Trigonal CdHgZn5O7 from first principles

This crystal was derived from CdHgZn5Te7 (R3m; itself made from ZnTe by substitution) by replacing Te by O.

Structure relaxed by r2SCAN in a DFT program. Relaxed separately: the hybrid HSE06 and PBEsol.

Computing times, on virtual CPUs of a shared Intel Xeon server
Method | k-points | One run
r2SCAN | 9×9×9 | 3 min on 6 CPUs
PBEsol | 9×9×9 | 4 min on 4 CPUs
r2SCAN+D4 | 9×9×9 | 3.1 min on 2 CPUs
CAM-B3LYP | 5×5×5 | 3.3 min on 8 CPUs
HSE06 | 5×5×5 | 2.7 min on 6 CPUs
One run is the wall time to compute the 14-atom cell from scratch, at fixed geometry with those k-points, plus any analysis of its bands, orbitals and charges, which differs between methods. Semilocal runs correct the energies, forces and stresses of CAM-B3LYP and HSE06 for a coarse k-mesh, and a single run's time leaves them out.

Spin-orbit coupling is left out of the properties listed below, though the crystal holds Hg. The HSE06 k-mesh is coarse, which can put its gap about 0.1 eV off.

The crystal is trigonal (R3m). Its primitive cell in extended XYZ format, in Å:
14
Lattice="3.2827 0 0 -1.6414 -2.8429 0 0 1.8953 -19.5598" pbc="T T T"
Zn 0 -1.895 -1.343
Zn 0 0 -3.945
Zn 1.641 0.948 -9.923
Zn 0 0 -12.522
Zn 1.641 0.948 -18.306
Cd 1.641 -0.948 -15.357
O 0 0 -1.988
O 1.641 -0.948 -4.562
O 0 -1.895 -8.001
O 0 0 -10.571
O 1.641 -0.948 -13.169
O 1.641 0.948 -16.375
O 0 0 -18.951
Hg 1.641 -0.948 -6.796

Zn has 4 O at 1.92 to 2.00 Å; Cd has 4 O at 2.15 to 2.19 Å; Hg has 4 O at 2.23 to 2.25 Å.

Band gap (eV): r2SCAN gives 0.02, HSE06 gives 0.94, PBEsol gives 0.00
Formation energy (eV/atom): r2SCAN gives −1.319, HSE06 gives −1.211, PBEsol gives −1.183
Volume per atom (Å³): r2SCAN gives 13.04, HSE06 gives 13.17, PBEsol gives 12.96
Harmonic-mean electron mass (m_e): HSE06 gives 0.218
Harmonic-mean hole mass (m_e): HSE06 gives 0.99

The r2SCAN gap is so narrow that the bands may be crossed or inverted. CAM-B3LYP typically makes a semiconductor's gap 2.5 eV too wide. The hybrid CAM-B3LYP in a DFT program disagrees on the band gap, giving 3.86 eV.

At 0 K, r2SCAN finds no imaginary vibration at the zone centre.